LaAgS2O8 (P-3m1)

The starting structure is a calculated one from the Alexandria database (agm004877602).

Method
Structure relaxed by r2SCAN in the program VASP. Relaxed separately: the hybrid HSE06 (VASP) and PBEsol (VASP).

Computing times, on virtual CPUs of a shared AMD EPYC server
Method | k-points | One run
r2SCAN (VASP) | 6×6×4 | not given
PBEsol (VASP) | 6×6×4 | not given
SCAN (GPAW) | 6×6×4 | 9.3 min on 4 CPUs
SCAN+rVV10 (VASP) | 6×6×4 | not given
HSE06 (VASP) | 3×3×2 | not given
ωB97X (VASP) | 3×3×2 | not given
One run is the wall time to compute the 12-atom cell from scratch, at fixed geometry with those k-points, plus any analysis of its bands, orbitals and charges, which differs between methods. Semilocal runs correct the energies, forces and stresses of HSE06 (VASP) for a coarse k-mesh, and a single run's time leaves them out.

A machine-learned potential finds that this structure, once disturbed, distorts and gains at least 12 meV per atom. The formation energy's elemental references include the S8 molecule. Optical values are for the mean permittivity over polarisations, from direct transitions, broadened by 0.1 eV or more, and lack excitons, local fields and phonons. They have a k-mesh of their own (10×10×6), which can leave them a few per cent off. For HSE06 they come from its own bands, often on a coarser mesh. The onset of absorption is not the band gap. In tests on known crystals, it was typically 23% too low in PBEsol and 8% too low in r2SCAN, but 9% too high with the hybrid HSE06. In tests on transparent crystals, the index at 589 nm was typically 11% too high in PBEsol and 6% too high in r2SCAN, and 3 or 4% off with the hybrid HSE06. The HSE06 k-mesh is coarse, which can put its gap about 0.05 eV off. A review of the runs doubts the refractive index at 589 nm, reflectance at 589 nm and onset of strong absorption (10 per μm) from ωB97X (VASP), as the result may have an error that comes from the set-up or the analysis.

Properties
Property | r2SCAN | HSE06 | PBEsol
Band gap (eV) | 3.96 | 5.65 | 3.55
Formation energy (eV/atom) | −1.963 | −1.942 | −1.855
Volume per atom (Å³) | 14.92 | 15.14 | 14.69
Onset of strong absorption (10 per μm), in eV | 5.82 | 7.52 | 5.29
Reflectance at 589 nm (%) | 7.0 | 5.4 | 8.6
Refractive index at 589 nm | 1.72 | 1.61 | 1.83

In r2SCAN the gap is nearly direct; the valence edge is mainly Ag d; the conduction edge is mainly La f. ωB97X typically makes a semiconductor's gap 4.2 eV too wide. The hybrid ωB97X in the program VASP disagrees on the band gap, giving 10.53 eV.

Stability
At 0 K, the machine-learned potential SevenNet-0 finds it unstable, with imaginary vibration at the zone centre (down to 70i cm⁻¹).

Structure
The crystal is trigonal (P-3m1). Its primitive cell in extended XYZ format, in Å:
12
Lattice="5.1912 0 0 -2.5956 4.4957 0 0 0 7.6709" pbc="T T T"
O 0 2.997 3.835
O 2.596 1.499 3.836
O -1.21 3.696 1.882
O 3.806 0.8 5.789
O 0 1.6 1.882
O 2.596 2.896 5.789
O 1.21 3.696 1.882
O 1.385 0.8 5.789
S 0 2.997 2.341
S 2.596 1.499 5.33
Ag 0 0 0
La 0 0 3.835